Relaxed structures from a DFT study of Cr on Zr's site in ZrO2 (Pca21)

They can include metastable forms and reference structures, such as a clean host or a free molecule. Learned potentials proposed many of the starting structures, and made any amorphous part.

A periodic cell (CrO64Zr31, charge +2), relaxed in r2SCAN:
96
Lattice="10.5722 0 0 5.2861 -10.1442 0 5.2861 0 -10.1948" pbc="T T T"
Zr 16.016 -8.94 -10.166
Zr 13.392 -6.243 -10.167
Zr 18.56 -6.262 -10.111
Zr 8.12 -1.242 -10.123
Cr 10.905 -8.879 -10.035
O 20.246 -9.871 -9.208
O 14.75 -9.99 -8.898
O 12.005 -5.263 -8.879
O 17.283 -5.23 -8.893
O 9.362 -4.885 -8.901
O 14.641 -4.865 -8.901
O 6.831 -0.148 -8.878
O 12.129 -0.105 -8.872
O 11.306 -7.971 -8.547
O 11.352 -2.826 -8.47
O 16.602 -7.866 -8.406
O 8.692 -7.258 -8.374
O 13.952 -7.265 -8.376
O 6.053 -2.843 -8.407
O 8.709 -2.204 -8.364
O 13.983 -2.118 -8.384
Zr 5.193 -1.161 -7.694
Zr 13.151 -8.969 -7.624
Zr 18.317 -8.86 -7.581
Zr 10.415 -6.197 -7.605
Zr 15.684 -6.224 -7.607
Zr 7.782 -3.866 -7.62
Zr 13.071 -3.832 -7.638
Zr 10.491 -1.189 -7.613
O 9.172 -9.933 -6.486
O 14.457 -9.953 -6.362
O 6.5 -5.231 -6.355
O 9.161 -4.889 -6.367
O 14.414 -4.869 -6.351
O 6.527 -0.164 -6.372
O 11.781 -5.203 -6.342
O 11.795 -0.144 -6.302
O 12.46 -7.896 -5.917
O 9.838 -7.277 -5.863
O 12.484 -2.814 -5.869
O 4.582 -2.152 -5.862
O 9.865 -2.193 -5.854
O 7.19 -7.919 -5.812
O 15.131 -7.264 -5.815
O 7.215 -2.867 -5.838
Zr 10.731 -8.965 -5.115
Zr 8.096 -6.239 -5.092
Zr 13.356 -6.247 -5.09
Zr 5.429 -3.834 -5.103
Zr 8.093 -1.178 -5.102
Zr 13.384 -1.147 -5.104
Zr 16.001 -8.947 -5.045
Zr 10.739 -3.844 -5.048
O 14.63 -9.963 -3.844
O 9.334 -9.939 -3.846
O 6.693 -5.262 -3.819
O 12.015 -5.249 -3.791
O 9.355 -4.916 -3.822
O 14.64 -4.868 -3.816
O 6.691 -0.205 -3.819
O 11.995 -0.2 -3.696
O 8.679 -2.258 -3.352
O 11.272 -7.931 -3.332
O 8.612 -7.268 -3.265
O 13.956 -7.286 -3.281
O 6.004 -2.882 -3.283
O 3.355 -2.227 -3.346
O 5.998 -7.939 -3.243
O 11.29 -2.888 -3.245
Zr 13.016 -8.975 -2.565
Zr 5.135 -6.221 -2.644
Zr 7.772 -3.896 -2.57
Zr 5.078 -1.196 -2.562
Zr 7.743 -8.923 -2.497
Zr 10.412 -6.261 -2.55
Zr 13.055 -3.884 -2.528
Zr 10.334 -1.171 -2.507
O 8.847 -0.081 -1.445
O 9.005 -10.056 -1.265
O 9.129 -4.897 -1.264
O 6.478 -5.364 -1.248
O 11.76 -5.253 -1.239
O 3.853 -5.119 -1.242
O 6.332 -0.177 -1.228
O 6.198 -10.09 -1.07
O 9.834 -7.302 -0.767
O 7.198 -2.924 -0.774
O 1.903 -2.837 -0.76
O 4.521 -2.32 -0.796
O 12.547 -7.943 -0.745
O 9.841 -2.22 -0.724
O 7.249 -8.029 -0.57
O 4.7 -7.77 -0.615
Zr 5.449 -3.936 -0.013
Zr 10.712 -3.88 -0.011
Zr 8.018 -1.236 -0.03

A periodic cell (CrO64Zr31, atomic moments summing to 1.8 μB), relaxed in r2SCAN:
96
Lattice="10.5722 0 0 5.2861 -10.1442 0 5.2861 0 -10.1948" pbc="T T T"
Zr 15.986 -8.949 -10.188
Zr 13.37 -6.233 -10.172
Zr 10.727 -3.888 -10.19
Zr 16.01 -3.883 -10.194
Zr 8.046 -1.184 -10.168
Cr 10.925 -8.809 -10.082
Zr 18.637 -6.303 -10.145
O 19.984 -9.885 -9.031
O 14.652 -9.961 -8.916
O 12.011 -5.242 -8.887
O 17.3 -5.248 -8.905
O 9.369 -4.879 -8.895
O 14.652 -4.873 -8.894
O 12.003 -0.168 -8.91
O 6.724 -0.116 -8.919
O 11.291 -7.942 -8.45
O 16.586 -7.926 -8.394
O 13.939 -7.26 -8.369
O 11.298 -2.86 -8.396
O 6.021 -2.836 -8.403
O 8.642 -2.181 -8.38
O 13.934 -2.156 -8.361
O 8.642 -7.228 -8.332
Zr 18.369 -8.954 -7.679
Zr 5.122 -1.118 -7.72
Zr 13.079 -8.955 -7.639
Zr 15.701 -6.254 -7.627
Zr 10.413 -6.231 -7.622
Zr 7.765 -3.873 -7.632
Zr 13.059 -3.859 -7.623
Zr 10.425 -1.178 -7.649
O 14.44 -9.957 -6.38
O 9.152 -9.95 -6.403
O 6.483 -5.242 -6.354
O 9.132 -4.894 -6.357
O 6.505 -0.177 -6.383
O 11.802 -0.188 -6.355
O 11.774 -5.235 -6.341
O 14.413 -4.891 -6.344
O 12.485 -7.93 -5.857
O 4.568 -2.179 -5.852
O 9.856 -2.2 -5.859
O 7.219 -7.949 -5.846
O 9.859 -7.27 -5.829
O 15.137 -7.277 -5.824
O 7.212 -2.881 -5.823
O 12.492 -2.865 -5.821
Zr 10.724 -8.97 -5.103
Zr 16.027 -8.968 -5.102
Zr 8.078 -6.267 -5.092
Zr 13.372 -6.258 -5.077
Zr 5.426 -3.859 -5.093
Zr 10.721 -3.865 -5.062
Zr 8.094 -1.184 -5.107
Zr 13.383 -1.176 -5.103
O 14.644 -9.961 -3.855
O 9.343 -9.96 -3.825
O 6.706 -5.264 -3.803
O 12.007 -5.259 -3.8
O 9.355 -4.91 -3.811
O 14.653 -4.898 -3.796
O 6.702 -0.2 -3.827
O 11.997 -0.205 -3.761
O 5.998 -7.94 -3.309
O 11.263 -7.945 -3.302
O 8.616 -7.275 -3.263
O 5.991 -2.878 -3.276
O 11.277 -2.889 -3.253
O 3.351 -2.224 -3.308
O 8.656 -2.23 -3.332
O 13.937 -7.274 -3.249
Zr 13.028 -8.976 -2.56
Zr 5.146 -6.272 -2.551
Zr 7.765 -3.882 -2.553
Zr 5.09 -1.194 -2.55
Zr 7.72 -8.947 -2.512
Zr 10.401 -6.262 -2.546
Zr 13.047 -3.901 -2.534
Zr 10.371 -1.158 -2.505
O 8.937 -0.005 -1.412
O 9.05 -10.004 -1.265
O 9.125 -4.891 -1.258
O 6.382 -0.162 -1.26
O 6.481 -5.274 -1.247
O 11.767 -5.261 -1.249
O 3.845 -5.015 -1.239
O 1.037 -0.019 -1.165
O 7.193 -2.877 -0.752
O 1.908 -2.847 -0.763
O 4.526 -2.242 -0.751
O 12.499 -7.954 -0.733
O 7.201 -7.937 -0.675
O 4.661 -7.51 -0.65
O 9.828 -7.279 -0.744
O 9.838 -2.227 -0.726
Zr 8.063 -1.177 -0.006

A periodic cell (CrO64Zr31, charge -2, atomic moments summing to 3.5 μB), relaxed in r2SCAN:
96
Lattice="10.5722 0 0 5.2861 -10.1442 0 5.2861 0 -10.1948" pbc="T T T"
Cr 10.812 -8.825 -10.057
O 19.896 -9.906 -8.978
O 14.623 -9.957 -8.939
O 11.993 -5.262 -8.908
O 17.275 -5.269 -8.907
O 9.343 -4.854 -8.914
O 14.635 -4.877 -8.91
O 11.973 -0.198 -8.948
O 6.689 -0.145 -8.944
O 16.564 -7.962 -8.371
O 13.927 -7.26 -8.375
O 5.991 -2.865 -8.377
O 11.283 -2.885 -8.374
O 8.623 -2.176 -8.352
O 13.924 -2.172 -8.367
O 8.624 -7.22 -8.324
O 11.3 -7.931 -8.05
Zr 18.36 -8.971 -7.708
Zr 15.699 -6.254 -7.656
Zr 7.753 -3.882 -7.655
Zr 10.401 -1.179 -7.681
Zr 5.124 -1.112 -7.731
Zr 13.034 -8.953 -7.649
Zr 10.397 -6.237 -7.606
Zr 13.06 -3.882 -7.65
O 14.456 -9.959 -6.395
O 9.172 -9.934 -6.399
O 6.491 -5.254 -6.36
O 14.432 -4.877 -6.363
O 6.521 -0.21 -6.379
O 11.816 -0.194 -6.417
O 11.797 -5.25 -6.343
O 9.132 -4.872 -6.347
O 7.242 -7.959 -5.843
O 15.165 -7.254 -5.832
O 7.227 -2.89 -5.814
O 12.514 -2.878 -5.819
O 4.588 -2.179 -5.842
O 9.883 -2.187 -5.84
O 12.579 -8.006 -5.693
O 9.88 -7.219 -5.728
Zr 10.754 -8.951 -5.118
Zr 16.039 -8.972 -5.145
Zr 8.078 -6.27 -5.075
Zr 13.397 -6.255 -5.077
Zr 5.442 -3.876 -5.094
Zr 10.738 -3.874 -5.075
Zr 8.105 -1.186 -5.117
Zr 13.401 -1.173 -5.13
O 14.651 -9.95 -3.868
O 11.992 -0.173 -3.883
O 9.355 -9.96 -3.842
O 12.008 -5.262 -3.807
O 6.73 -5.245 -3.806
O 9.37 -4.896 -3.807
O 14.66 -4.903 -3.804
O 6.714 -0.205 -3.829
O 5.992 -7.951 -3.323
O 5.99 -2.877 -3.271
O 11.282 -2.889 -3.255
O 3.35 -2.2 -3.297
O 8.651 -2.225 -3.328
O 11.255 -7.979 -3.247
O 8.613 -7.264 -3.236
O 13.916 -7.256 -3.246
Zr 13.062 -8.981 -2.559
Zr 5.117 -1.174 -2.566
Zr 7.712 -8.986 -2.527
Zr 5.121 -6.312 -2.488
Zr 10.402 -6.276 -2.547
Zr 7.774 -3.881 -2.548
Zr 13.055 -3.889 -2.538
Zr 10.416 -1.146 -2.529
O 14.325 -10.098 -1.393
O 1.346 -0.35 -1.37
O 9.168 -9.93 -1.283
O 11.788 -5.285 -1.27
O 6.497 -5.248 -1.26
O 3.862 -4.883 -1.264
O 9.133 -4.897 -1.267
O 6.464 -0.187 -1.283
O 7.186 -7.956 -0.729
O 12.501 -7.978 -0.712
O 4.556 -7.264 -0.705
O 9.859 -7.253 -0.708
O 1.963 -2.942 -0.683
O 7.212 -2.872 -0.734
O 4.562 -2.187 -0.737
O 9.868 -2.227 -0.728
Zr 10.721 -8.964 -0.021
Zr 8.064 -6.281 -0.011
Zr 13.415 -6.292 -0.002
Zr 5.44 -3.883 -0.01
Zr 10.743 -3.903 -0.003
Zr 2.771 -1.156 -0.033
Zr 8.103 -1.161 -0.027

A periodic cell (CrO64Zr31, charge -4), relaxed in r2SCAN:
96
Lattice="10.5722 0 0 5.2861 -10.1442 0 5.2861 0 -10.1948" pbc="T T T"
Zr 18.709 -6.257 -10.191
Zr 16.022 -3.892 -10.187
Zr 13.414 -1.145 -10.191
O 14.622 -9.957 -8.943
O 19.812 -9.992 -8.88
O 11.978 -5.283 -8.913
O 17.254 -5.28 -8.907
O 9.331 -4.86 -8.921
O 14.628 -4.896 -8.921
O 11.938 -0.218 -8.941
O 6.757 -0.295 -8.824
O 13.916 -7.276 -8.386
O 11.282 -2.903 -8.355
O 13.934 -2.238 -8.379
O 16.555 -7.986 -8.349
O 8.592 -7.209 -8.289
O 5.98 -2.901 -8.35
O 8.658 -2.219 -8.348
O 11.284 -7.968 -7.997
Zr 12.98 -8.977 -7.672
Zr 18.375 -8.992 -7.706
Zr 15.688 -6.274 -7.667
Zr 7.749 -3.894 -7.652
Zr 13.056 -3.905 -7.663
Zr 10.392 -1.184 -7.683
Zr 5.124 -1.1 -7.721
Zr 10.397 -6.279 -7.63
O 14.447 -9.968 -6.409
O 9.172 -9.927 -6.355
O 6.494 -5.27 -6.368
O 11.8 -5.265 -6.353
O 9.144 -4.869 -6.358
O 14.446 -4.887 -6.385
O 11.825 -0.208 -6.42
O 6.505 -0.21 -6.326
O 7.239 -7.968 -5.794
O 15.169 -7.26 -5.831
O 7.24 -2.898 -5.807
O 12.533 -2.894 -5.823
O 4.595 -2.191 -5.832
O 9.888 -2.175 -5.823
O 12.59 -8.017 -5.669
O 9.89 -7.21 -5.726
Zr 16.035 -8.993 -5.153
Zr 10.765 -8.94 -5.088
Zr 8.091 -6.257 -5.087
Zr 13.389 -6.25 -5.086
Zr 5.444 -3.891 -5.101
Zr 10.745 -3.869 -5.081
Zr 8.093 -1.168 -5.098
Zr 13.409 -1.182 -5.114
O 14.624 -9.942 -3.891
O 12.004 -0.195 -3.893
O 9.387 -9.988 -3.839
O 11.975 -5.262 -3.816
O 6.723 -5.248 -3.817
O 9.356 -4.867 -3.815
O 14.619 -4.845 -3.835
O 6.729 -0.195 -3.8
O 5.937 -8.018 -3.265
O 8.634 -7.244 -3.279
O 13.864 -7.162 -3.263
O 5.987 -2.875 -3.274
O 11.31 -2.875 -3.291
O 3.358 -2.176 -3.26
O 8.635 -2.2 -3.297
O 11.256 -7.971 -3.221
Zr 10.394 -6.264 -2.555
Zr 13.038 -3.871 -2.555
Zr 7.736 -8.988 -2.531
Zr 13.12 -8.936 -2.524
Zr 5.087 -6.325 -2.462
Zr 7.762 -3.875 -2.546
Zr 5.148 -1.162 -2.549
Zr 10.41 -1.106 -2.508
O 14.388 -10.001 -1.293
O 9.214 -9.913 -1.274
Cr 5.437 -8.82 -1.326
O 11.788 -5.269 -1.271
O 6.487 -5.217 -1.266
O 9.133 -4.89 -1.275
O 3.857 -4.809 -1.263
O 1.361 -0.305 -1.291
O 6.514 -0.192 -1.267
O 7.161 -7.862 -0.842
O 12.501 -7.961 -0.677
O 4.514 -7.203 -0.691
O 9.861 -7.25 -0.707
O 1.948 -2.92 -0.675
O 7.213 -2.871 -0.723
O 4.585 -2.16 -0.711
O 9.865 -2.212 -0.713
Zr 10.741 -8.97 -0.023
Zr 8.052 -6.293 -0.023
Zr 5.437 -3.871 -0.013
Zr 2.774 -1.139 -0.01

A periodic cell (CrO64Zr31, charge -4, atomic moments summing to 2 μB), relaxed in r2SCAN:
96
Lattice="10.5722 0 0 5.2861 -10.1442 0 5.2861 0 -10.1948" pbc="T T T"
Zr 13.363 -6.294 -10.167
Zr 18.709 -6.299 -10.192
Zr 16.038 -3.884 -10.186
Cr 11.39 -8.925 -10.043
O 14.634 -9.993 -8.917
O 19.809 -9.994 -8.89
O 11.977 -5.269 -8.91
O 17.279 -5.268 -8.896
O 9.35 -4.876 -8.899
O 14.634 -4.866 -8.901
O 6.609 -0.347 -8.851
O 11.933 -0.215 -8.94
O 16.555 -7.975 -8.361
O 11.278 -2.902 -8.358
O 8.638 -2.216 -8.375
O 13.909 -2.236 -8.36
O 11.277 -7.935 -8.307
O 8.604 -7.227 -8.316
O 13.94 -7.2 -8.32
O 5.971 -2.924 -8.34
Zr 13.023 -8.971 -7.721
Zr 18.363 -8.995 -7.707
Zr 15.703 -6.252 -7.655
Zr 5.07 -1.162 -7.674
Zr 10.396 -1.206 -7.664
Zr 10.402 -6.266 -7.647
Zr 7.747 -3.883 -7.635
Zr 13.055 -3.92 -7.648
O 14.46 -9.976 -6.398
O 9.167 -9.943 -6.354
O 6.501 -0.182 -6.351
O 11.831 -0.229 -6.408
O 6.5 -5.283 -6.329
O 11.79 -5.271 -6.348
O 9.142 -4.881 -6.343
O 14.438 -4.883 -6.337
O 7.246 -7.976 -5.856
O 12.518 -7.948 -5.777
O 9.884 -7.255 -5.815
O 15.155 -7.275 -5.846
O 7.225 -2.885 -5.807
O 12.506 -2.9 -5.822
O 4.58 -2.205 -5.803
O 9.868 -2.206 -5.836
Zr 16.031 -8.986 -5.181
Zr 10.755 -8.95 -5.097
Zr 8.089 -6.272 -5.097
Zr 13.417 -6.274 -5.064
Zr 10.741 -3.888 -5.078
Zr 8.095 -1.17 -5.116
Zr 13.399 -1.206 -5.113
Zr 5.453 -3.907 -5.049
O 14.66 -9.953 -3.867
O 11.988 -0.211 -3.858
O 9.356 -9.978 -3.834
O 12.019 -5.265 -3.799
O 6.787 -5.234 -3.791
O 9.386 -4.888 -3.797
O 14.693 -4.934 -3.771
O 6.724 -0.187 -3.813
O 5.995 -7.947 -3.446
O 11.273 -7.959 -3.252
O 8.686 -7.292 -3.341
O 13.934 -7.28 -3.251
O 5.996 -2.861 -3.268
O 11.269 -2.874 -3.268
O 3.342 -2.214 -3.297
O 8.648 -2.201 -3.315
Zr 7.73 -8.958 -2.619
Zr 13.062 -8.976 -2.536
Zr 10.401 -6.256 -2.53
Zr 7.775 -3.861 -2.523
Zr 13.058 -3.895 -2.527
Zr 5.101 -1.174 -2.535
Zr 10.404 -1.141 -2.517
Zr 5.19 -6.395 -2.391
O 14.302 -10.107 -1.393
O 9.151 -9.836 -1.273
O 6.464 -5.138 -1.255
O 9.13 -4.891 -1.254
O 6.453 -0.171 -1.268
O 1.236 -0.118 -1.294
O 11.801 -5.282 -1.249
O 3.846 -4.844 -1.23
O 7.07 -7.645 -1.118
O 12.48 -7.972 -0.709
O 4.52 -7.245 -0.71
O 9.854 -7.237 -0.699
O 1.909 -2.857 -0.738
O 7.197 -2.833 -0.72
O 9.856 -2.217 -0.727
O 4.552 -2.144 -0.729
Zr 10.705 -8.971 -0.012
Zr 5.419 -3.848 -0.002
Zr 2.775 -1.108 -0.006
Zr 8.102 -1.137 -0.001

A periodic cell (CrO64Zr31, charge -3, atomic moments summing to 0.9 μB), relaxed in r2SCAN:
96
Lattice="10.5722 0 0 5.2861 -10.1442 0 5.2861 0 -10.1948" pbc="T T T"
Zr 16.028 -3.891 -10.185
Zr 8.079 -1.158 -10.189
O 14.63 -9.962 -8.936
O 19.816 -9.988 -8.9
O 11.988 -5.284 -8.912
O 17.264 -5.286 -8.916
O 9.34 -4.876 -8.934
O 14.636 -4.898 -8.917
O 11.948 -0.219 -8.946
O 6.756 -0.286 -8.839
O 13.918 -7.276 -8.373
O 5.984 -2.901 -8.355
O 13.938 -2.231 -8.396
O 16.558 -7.985 -8.348
O 8.604 -7.223 -8.315
O 11.284 -2.904 -8.348
O 8.665 -2.223 -8.34
O 11.277 -7.979 -7.979
Zr 12.988 -8.983 -7.671
Zr 18.37 -8.992 -7.704
Zr 15.695 -6.271 -7.663
Zr 7.756 -3.905 -7.664
Zr 13.063 -3.897 -7.661
Zr 10.4 -1.181 -7.675
Zr 5.129 -1.103 -7.731
Zr 10.399 -6.274 -7.628
O 14.456 -9.96 -6.399
O 9.168 -9.928 -6.37
O 6.498 -5.266 -6.371
O 11.806 -5.273 -6.352
O 9.146 -4.867 -6.363
O 14.442 -4.889 -6.381
O 11.82 -0.198 -6.41
O 6.506 -0.215 -6.338
O 7.23 -7.962 -5.774
O 15.171 -7.248 -5.804
O 7.237 -2.897 -5.81
O 12.526 -2.89 -5.82
O 4.581 -2.185 -5.838
O 9.887 -2.171 -5.811
O 9.88 -7.21 -5.725
O 12.583 -8.025 -5.648
Zr 10.743 -8.952 -5.114
Zr 16.029 -8.983 -5.137
Zr 13.38 -6.254 -5.089
Zr 8.09 -6.25 -5.085
Zr 5.445 -3.873 -5.121
Zr 10.741 -3.877 -5.093
Zr 8.096 -1.173 -5.114
Zr 13.396 -1.174 -5.111
O 14.604 -9.914 -3.872
O 11.983 -0.171 -3.881
O 9.374 -9.988 -3.846
O 11.976 -5.271 -3.815
O 6.704 -5.248 -3.817
O 9.349 -4.855 -3.814
O 14.612 -4.848 -3.839
O 6.702 -0.203 -3.816
O 8.616 -7.225 -3.262
O 5.98 -2.88 -3.277
O 11.299 -2.88 -3.289
O 3.347 -2.178 -3.264
O 8.624 -2.183 -3.296
O 5.905 -7.99 -3.171
O 11.23 -7.98 -3.222
O 13.876 -7.208 -3.239
Zr 13.031 -8.952 -2.583
Zr 10.385 -6.251 -2.553
Zr 5.13 -1.171 -2.554
Zr 7.759 -8.981 -2.514
Zr 5.079 -6.215 -2.52
Zr 7.763 -3.863 -2.548
Zr 13.023 -3.868 -2.547
Zr 10.406 -1.119 -2.533
O 14.384 -9.959 -1.335
O 9.223 -9.921 -1.267
O 11.785 -5.27 -1.274
O 6.494 -5.223 -1.268
O 9.134 -4.881 -1.273
O 3.862 -4.821 -1.277
O 1.38 -0.38 -1.299
O 6.52 -0.186 -1.285
Cr 5.524 -8.864 -1.211
O 7.221 -7.92 -0.76
O 4.549 -7.19 -0.762
O 12.502 -7.966 -0.702
O 9.872 -7.241 -0.702
O 1.957 -2.938 -0.668
O 7.217 -2.868 -0.724
O 4.59 -2.171 -0.717
O 9.868 -2.193 -0.724
Zr 10.735 -8.969 -0.02
Zr 8.071 -6.278 -0.01
Zr 13.425 -6.275 -0.013
Zr 5.443 -3.868 0.001
Zr 8.13 -1.135 -0.012

A periodic cell (CrO64Zr31, charge -3, atomic moments summing to 2.7 μB), relaxed in r2SCAN:
96
Lattice="10.5722 0 0 5.2861 -10.1442 0 5.2861 0 -10.1948" pbc="T T T"
Cr 10.811 -8.814 -10.054
O 19.892 -9.902 -8.99
O 14.622 -9.958 -8.942
O 11.986 -5.276 -8.893
O 17.276 -5.27 -8.895
O 9.342 -4.855 -8.918
O 14.631 -4.875 -8.913
O 11.972 -0.204 -8.946
O 6.689 -0.134 -8.944
O 16.56 -7.964 -8.371
O 13.922 -7.26 -8.374
O 5.987 -2.863 -8.376
O 11.282 -2.889 -8.381
O 8.617 -2.17 -8.351
O 13.926 -2.168 -8.379
O 8.625 -7.221 -8.323
O 11.292 -7.939 -8.028
Zr 18.354 -8.967 -7.708
Zr 15.701 -6.243 -7.656
Zr 13.058 -3.874 -7.656
Zr 10.401 -1.183 -7.679
Zr 5.124 -1.104 -7.737
Zr 13.036 -8.95 -7.646
Zr 10.393 -6.233 -7.602
Zr 7.752 -3.881 -7.646
O 9.177 -9.931 -6.408
O 14.467 -9.95 -6.398
O 14.435 -4.875 -6.367
O 6.527 -0.215 -6.377
O 11.824 -0.199 -6.414
O 6.504 -5.281 -6.339
O 11.801 -5.25 -6.335
O 9.137 -4.877 -6.347
O 4.583 -2.177 -5.852
O 7.243 -7.961 -5.845
O 15.165 -7.254 -5.837
O 7.226 -2.893 -5.818
O 12.513 -2.872 -5.83
O 9.881 -2.191 -5.848
O 12.582 -8.008 -5.691
O 9.881 -7.219 -5.716
Zr 10.757 -8.953 -5.113
Zr 16.043 -8.969 -5.148
Zr 8.077 -6.268 -5.065
Zr 13.398 -6.249 -5.081
Zr 5.45 -3.869 -5.095
Zr 10.741 -3.873 -5.072
Zr 8.105 -1.18 -5.123
Zr 13.404 -1.168 -5.132
O 9.35 -9.961 -3.851
O 14.643 -9.941 -3.876
O 11.991 -0.171 -3.887
O 11.998 -5.282 -3.793
O 6.727 -5.243 -3.793
O 9.366 -4.892 -3.807
O 14.654 -4.904 -3.812
O 6.708 -0.212 -3.825
O 5.988 -7.947 -3.325
O 5.987 -2.882 -3.269
O 11.282 -2.889 -3.266
O 3.347 -2.197 -3.297
O 8.648 -2.219 -3.338
O 11.253 -7.987 -3.244
O 8.609 -7.26 -3.222
O 13.914 -7.254 -3.249
Zr 13.059 -8.977 -2.561
Zr 5.112 -1.174 -2.568
Zr 7.704 -8.989 -2.515
Zr 5.12 -6.3 -2.496
Zr 10.401 -6.273 -2.546
Zr 7.776 -3.869 -2.547
Zr 13.05 -3.889 -2.538
Zr 10.417 -1.141 -2.537
O 14.329 -10.093 -1.399
O 1.358 -0.377 -1.37
O 9.18 -9.927 -1.284
O 11.794 -5.299 -1.254
O 3.867 -4.887 -1.266
O 9.14 -4.894 -1.268
O 6.469 -0.189 -1.279
O 6.505 -5.264 -1.245
O 7.182 -7.962 -0.723
O 12.504 -7.981 -0.709
O 4.551 -7.266 -0.714
O 9.861 -7.254 -0.705
O 1.96 -2.948 -0.686
O 7.212 -2.874 -0.735
O 4.562 -2.188 -0.735
O 9.859 -2.234 -0.75
Zr 10.724 -8.964 -0.02
Zr 8.069 -6.277 -0.013
Zr 13.413 -6.286 -0.004
Zr 5.443 -3.886 -0.009
Zr 10.751 -3.895 -0.003
Zr 2.775 -1.158 -0.029
Zr 8.104 -1.154 -0.037

A periodic cell (CrO64Zr31, charge -1, atomic moments summing to 2.7 μB), relaxed in r2SCAN:
96
Lattice="10.5722 0 0 5.2861 -10.1442 0 5.2861 0 -10.1948" pbc="T T T"
Zr 18.704 -6.318 -10.18
Zr 13.357 -6.246 -10.186
Cr 10.94 -8.857 -9.993
O 19.969 -9.899 -9.003
O 14.631 -9.951 -8.926
O 17.291 -5.256 -8.91
O 12.003 -5.239 -8.899
O 9.361 -4.864 -8.897
O 14.643 -4.87 -8.904
O 11.994 -0.177 -8.929
O 6.706 -0.11 -8.931
O 16.566 -7.948 -8.376
O 13.927 -7.246 -8.363
O 11.286 -2.863 -8.387
O 6.005 -2.845 -8.398
O 8.619 -2.172 -8.379
O 13.922 -2.158 -8.354
O 11.274 -7.919 -8.321
O 8.625 -7.226 -8.322
Zr 18.361 -8.961 -7.687
Zr 10.403 -1.175 -7.669
Zr 5.116 -1.132 -7.706
Zr 13.062 -8.937 -7.637
Zr 10.402 -6.222 -7.621
Zr 15.704 -6.248 -7.646
Zr 7.756 -3.88 -7.647
Zr 13.054 -3.867 -7.635
O 14.437 -9.956 -6.386
O 9.151 -9.946 -6.398
O 6.483 -5.25 -6.357
O 14.42 -4.881 -6.352
O 6.502 -0.182 -6.385
O 11.798 -0.19 -6.386
O 11.778 -5.237 -6.349
O 9.12 -4.881 -6.347
O 9.86 -2.195 -5.861
O 7.226 -7.957 -5.839
O 12.508 -7.95 -5.807
O 9.865 -7.25 -5.79
O 15.144 -7.269 -5.832
O 7.206 -2.881 -5.826
O 12.496 -2.874 -5.818
O 4.573 -2.182 -5.839
Zr 10.727 -8.962 -5.103
Zr 16.025 -8.97 -5.12
Zr 8.072 -6.267 -5.08
Zr 13.383 -6.253 -5.079
Zr 5.431 -3.878 -5.084
Zr 10.718 -3.869 -5.07
Zr 8.093 -1.188 -5.112
Zr 13.382 -1.177 -5.114
O 14.644 -9.959 -3.859
O 9.341 -9.961 -3.831
O 6.717 -5.252 -3.806
O 12.001 -5.261 -3.812
O 9.361 -4.909 -3.809
O 14.652 -4.91 -3.792
O 6.705 -0.2 -3.829
O 11.992 -0.194 -3.824
O 5.986 -7.951 -3.308
O 11.251 -7.964 -3.277
O 13.911 -7.272 -3.26
O 5.985 -2.878 -3.271
O 11.272 -2.886 -3.26
O 3.343 -2.21 -3.297
O 8.646 -2.232 -3.338
O 8.604 -7.27 -3.239
Zr 13.04 -8.982 -2.553
Zr 7.766 -3.886 -2.555
Zr 5.098 -1.186 -2.557
Zr 7.704 -8.972 -2.518
Zr 5.117 -6.317 -2.485
Zr 10.4 -6.27 -2.546
Zr 13.047 -3.902 -2.543
Zr 10.393 -1.151 -2.516
O 14.262 -10.127 -1.4
O 9.096 -9.97 -1.276
O 6.492 -5.259 -1.254
O 11.78 -5.272 -1.268
O 9.129 -4.894 -1.264
O 1.155 -0.154 -1.252
O 6.412 -0.175 -1.27
O 3.849 -4.925 -1.247
O 7.194 -7.959 -0.666
O 12.488 -7.969 -0.722
O 4.603 -7.349 -0.671
O 9.838 -7.263 -0.721
O 1.925 -2.879 -0.742
O 7.196 -2.872 -0.746
O 4.54 -2.205 -0.739
O 9.846 -2.233 -0.727
Zr 10.706 -8.956 -0.006
Zr 5.437 -3.881 -0.005
Zr 10.736 -3.9 -0.008
Zr 2.754 -1.167 -0.014
Zr 8.082 -1.174 -0.015
